Relaxed structures: IrB

In IrB, every B atom was replaced by C or Ga. Each began in the structure of IrB, and the atoms and the lattice relaxed within its symmetry.

IrB (P63/mmc), relaxed in WC (GPAW):
{"group": "P6_3/mmc", "cell": {"a": 3.482, "c": 3.948}, "sites": [["B", "2a", 0, 0, 0], ["Ir", "2c", "1/3", "2/3", 0.25]]}

IrB (P63/mmc), relaxed in rMS-RPBEl (VASP):
{"group": "P6_3/mmc", "cell": {"a": 3.491, "c": 3.934}, "sites": [["B", "2a", 0, 0, 0], ["Ir", "2c", "1/3", "2/3", 0.25]]}

IrB (P63/mmc), relaxed in rSCAN (VASP):
{"group": "P6_3/mmc", "cell": {"a": 3.476, "c": 4.011}, "sites": [["B", "2a", 0, 0, 0], ["Ir", "2c", "1/3", "2/3", 0.25]]}

IrB (P63/mmc), relaxed in HSE06 (our DFT code):
{"group": "P6_3/mmc", "cell": {"a": 3.455, "c": 3.984}, "sites": [["B", "2a", 0, 0, 0], ["Ir", "2c", "1/3", "2/3", 0.25]]}

IrC (P63/mmc), unstable to distortion according to a learned potential, relaxed in r2SCAN (our DFT code):
{"group": "P6_3/mmc", "cell": {"a": 3.625, "c": 3.566}, "sites": [["C", "2a", 0, 0, 0], ["Ir", "2c", "1/3", "2/3", 0.25]]}

IrC (P63/mmc), unstable to distortion according to a learned potential, relaxed in PBEsol (our DFT code):
{"group": "P6_3/mmc", "cell": {"a": 3.624, "c": 3.498}, "sites": [["C", "2a", 0, 0, 0], ["Ir", "2c", "1/3", "2/3", 0.25]]}

IrC (P63/mmc), unstable to distortion according to a learned potential, relaxed in rMS-RPBEl (VASP):
{"group": "P6_3/mmc", "cell": {"a": 3.632, "c": 3.514}, "sites": [["C", "2a", 0, 0, 0], ["Ir", "2c", "1/3", "2/3", 0.25]]}

IrC (P63/mmc), unstable to distortion according to a learned potential, relaxed in rSCAN (VASP):
{"group": "P6_3/mmc", "cell": {"a": 3.64, "c": 3.549}, "sites": [["C", "2a", 0, 0, 0], ["Ir", "2c", "1/3", "2/3", 0.25]]}

IrC (P63/mmc), unstable to distortion according to a learned potential, relaxed in HSE06 (our DFT code):
{"group": "P6_3/mmc", "cell": {"a": 3.632, "c": 3.465}, "sites": [["C", "2a", 0, 0, 0], ["Ir", "2c", "1/3", "2/3", 0.25]]}

IrGa (P63/mmc), unstable to distortion according to a learned potential, relaxed in r2SCAN (our DFT code):
{"group": "P6_3/mmc", "cell": {"a": 3.803, "c": 5.009}, "sites": [["Ga", "2a", 0, 0, 0], ["Ir", "2c", "1/3", "2/3", 0.25]]}

IrGa (P63/mmc), unstable to distortion according to a learned potential, relaxed in PBEsol (our DFT code):
{"group": "P6_3/mmc", "cell": {"a": 3.792, "c": 4.988}, "sites": [["Ga", "2a", 0, 0, 0], ["Ir", "2c", "1/3", "2/3", 0.25]]}

IrGa (P63/mmc), unstable to distortion according to a learned potential, relaxed in WC (GPAW):
{"group": "P6_3/mmc", "cell": {"a": 3.798, "c": 5.06}, "sites": [["Ga", "2a", 0, 0, 0], ["Ir", "2c", "1/3", "2/3", 0.25]]}

IrGa (P63/mmc), unstable to distortion according to a learned potential, relaxed in rMS-RPBEl (VASP):
{"group": "P6_3/mmc", "cell": {"a": 3.811, "c": 4.98}, "sites": [["Ga", "2a", 0, 0, 0], ["Ir", "2c", "1/3", "2/3", 0.25]]}

IrGa (P63/mmc), unstable to distortion according to a learned potential, relaxed in rSCAN (VASP):
{"group": "P6_3/mmc", "cell": {"a": 3.807, "c": 5.005}, "sites": [["Ga", "2a", 0, 0, 0], ["Ir", "2c", "1/3", "2/3", 0.25]]}

IrGa (P63/mmc), unstable to distortion according to a learned potential, relaxed in HSE06 (our DFT code):
{"group": "P6_3/mmc", "cell": {"a": 3.784, "c": 5.045}, "sites": [["Ga", "2a", 0, 0, 0], ["Ir", "2c", "1/3", "2/3", 0.25]]}

IrC (P63/mmc), held on the lattice of IrB, relaxed in r2SCAN (our DFT code):
{"group": "P6_3/mmc", "cell": {"a": 3.473, "c": 3.992}, "sites": [["C", "2a", 0, 0, 0], ["Ir", "2c", "1/3", "2/3", 0.25]]}

IrC (P63/mmc), held on the lattice of IrB, relaxed in PBEsol (our DFT code):
{"group": "P6_3/mmc", "cell": {"a": 3.477, "c": 3.938}, "sites": [["C", "2a", 0, 0, 0], ["Ir", "2c", "1/3", "2/3", 0.25]]}

IrC (P63/mmc), held on the lattice of IrB, relaxed in rMS-RPBEl (VASP):
{"group": "P6_3/mmc", "cell": {"a": 3.491, "c": 3.934}, "sites": [["C", "2a", 0, 0, 0], ["Ir", "2c", "1/3", "2/3", 0.25]]}

IrC (P63/mmc), held on the lattice of IrB, relaxed in rSCAN (VASP):
{"group": "P6_3/mmc", "cell": {"a": 3.476, "c": 4.011}, "sites": [["C", "2a", 0, 0, 0], ["Ir", "2c", "1/3", "2/3", 0.25]]}

IrC (P63/mmc), held on the lattice of IrB, relaxed in HSE06 (our DFT code):
{"group": "P6_3/mmc", "cell": {"a": 3.455, "c": 3.983}, "sites": [["C", "2a", 0, 0, 0], ["Ir", "2c", "1/3", "2/3", 0.25]]}
